Relaxed structures: RhNi7

Biaxial strain was applied to RhNi7 in the (001) plane. Positive strain is tensile. The atoms and the rest of the lattice relaxed, so that the only stress is the imposed one.

RhNi7 (Fm-3m), spin-polarized, relaxed in LDA (our DFT code):
{"group": "Fm-3m", "cell": {"a": 6.959}, "sites": [["Ni", "4a", 0, 0, 0], ["Ni", "24d", 0, 0.25, 0.25], ["Rh", "4b", 0, 0, 0.5]]}

RhNi7 (Fm-3m), -0.8% biaxial strain in the (001) plane, spin-polarized, relaxed in PBEsol (VASP):
{"group": "I4/mmm", "cell": {"a": 4.935, "c": 7.102}, "sites": [["Ni", "2a", 0, 0, 0], ["Ni", "4c", 0, 0.5, 0], ["Ni", "8f", 0.25, 0.25, 0.25], ["Rh", "2b", 0, 0, 0.5]]}

RhNi7 (Fm-3m), -0.8% biaxial strain in the (001) plane, spin-polarized, relaxed in LDA (our DFT code):
{"group": "I4/mmm", "cell": {"a": 4.881, "c": 7.025}, "sites": [["Ni", "2a", 0, 0, 0], ["Ni", "4c", 0, 0.5, 0], ["Ni", "8f", 0.25, 0.25, 0.25], ["Rh", "2b", 0, 0, 0.5]]}

RhNi7 (Fm-3m), -0.8% biaxial strain in the (001) plane, spin-polarized, relaxed in r2SCAN (our DFT code):
{"group": "I4/mmm", "cell": {"a": 4.961, "c": 7.135}, "sites": [["Ni", "2a", 0, 0, 0], ["Ni", "4c", 0, 0.5, 0], ["Ni", "8f", 0.25, 0.25, 0.25], ["Rh", "2b", 0, 0, 0.5]]}

RhNi7 (Fm-3m), -1.6% biaxial strain in the (001) plane, spin-polarized, relaxed in PBEsol (VASP):
{"group": "I4/mmm", "cell": {"a": 4.895, "c": 7.166}, "sites": [["Ni", "2a", 0, 0, 0], ["Ni", "4c", 0, 0.5, 0], ["Ni", "8f", 0.25, 0.25, 0.25], ["Rh", "2b", 0, 0, 0.5]]}

RhNi7 (Fm-3m), -1.6% biaxial strain in the (001) plane, spin-polarized, relaxed in LDA (our DFT code):
{"group": "I4/mmm", "cell": {"a": 4.842, "c": 7.091}, "sites": [["Ni", "2a", 0, 0, 0], ["Ni", "4c", 0, 0.5, 0], ["Ni", "8f", 0.25, 0.25, 0.25], ["Rh", "2b", 0, 0, 0.5]]}

RhNi7 (Fm-3m), -1.6% biaxial strain in the (001) plane, spin-polarized, relaxed in r2SCAN (our DFT code):
{"group": "I4/mmm", "cell": {"a": 4.921, "c": 7.197}, "sites": [["Ni", "2a", 0, 0, 0], ["Ni", "4c", 0, 0.5, 0], ["Ni", "8f", 0.25, 0.25, 0.25], ["Rh", "2b", 0, 0, 0.5]]}

RhNi7 (Fm-3m), -2.4% biaxial strain in the (001) plane, spin-polarized, relaxed in PBEsol (VASP):
{"group": "I4/mmm", "cell": {"a": 4.856, "c": 7.229}, "sites": [["Ni", "2a", 0, 0, 0], ["Ni", "4c", 0, 0.5, 0], ["Ni", "8f", 0.25, 0.25, 0.25], ["Rh", "2b", 0, 0, 0.5]]}

RhNi7 (Fm-3m), -2.4% biaxial strain in the (001) plane, spin-polarized, relaxed in LDA (our DFT code):
{"group": "I4/mmm", "cell": {"a": 4.803, "c": 7.156}, "sites": [["Ni", "2a", 0, 0, 0], ["Ni", "4c", 0, 0.5, 0], ["Ni", "8f", 0.25, 0.25, 0.25], ["Rh", "2b", 0, 0, 0.5]]}

RhNi7 (Fm-3m), -2.4% biaxial strain in the (001) plane, spin-polarized, relaxed in r2SCAN (our DFT code):
{"group": "I4/mmm", "cell": {"a": 4.881, "c": 7.257}, "sites": [["Ni", "2a", 0, 0, 0], ["Ni", "4c", 0, 0.5, 0], ["Ni", "8f", 0.25, 0.25, 0.25], ["Rh", "2b", 0, 0, 0.5]]}

RhNi7 (Fm-3m), -2.4% biaxial strain in the (001) plane, other dimensions held, spin-polarized, relaxed in PBEsol (VASP):
{"group": "I4/mmm", "cell": {"a": 4.856, "c": 7.036}, "sites": [["Ni", "2a", 0, 0, 0], ["Ni", "4c", 0, 0.5, 0], ["Ni", "8f", 0.25, 0.25, 0.25], ["Rh", "2b", 0, 0, 0.5]]}

RhNi7 (Fm-3m), -2.4% biaxial strain in the (001) plane, other dimensions held, spin-polarized, relaxed in LDA (our DFT code):
{"group": "I4/mmm", "cell": {"a": 4.803, "c": 6.959}, "sites": [["Ni", "2a", 0, 0, 0], ["Ni", "4c", 0, 0.5, 0], ["Ni", "8f", 0.25, 0.25, 0.25], ["Rh", "2b", 0, 0, 0.5]]}

RhNi7 (Fm-3m), -2.4% biaxial strain in the (001) plane, other dimensions held, spin-polarized, relaxed in r2SCAN (our DFT code):
{"group": "I4/mmm", "cell": {"a": 4.881, "c": 7.072}, "sites": [["Ni", "2a", 0, 0, 0], ["Ni", "4c", 0, 0.5, 0], ["Ni", "8f", 0.25, 0.25, 0.25], ["Rh", "2b", 0, 0, 0.5]]}
